Relaxed structures: PdCuNiSn

In PdCuNiSn, every Ni atom was replaced by Co or Au. Each began in the structure of PdCuNiSn, and the atoms and the lattice relaxed within its symmetry.

PdCuAuSn (Pmm2), held on the lattice of PdCuNiSn, relaxed in PBEsol (VASP):
{"group": "Pmm2", "cell": {"a": 4.363, "b": 5.431, "c": 4.74}, "sites": [["Au", "1b", 0, 0.5, 0.3292], ["Au", "1c", 0.5, 0, 0.6585], ["Cu", "2h", 0.5, 0.2491, 0.164], ["Pd", "2g", 0, 0.2503, 0.8402], ["Sn", "1a", 0, 0, 0.319], ["Sn", "1d", 0.5, 0.5, 0.685]]}
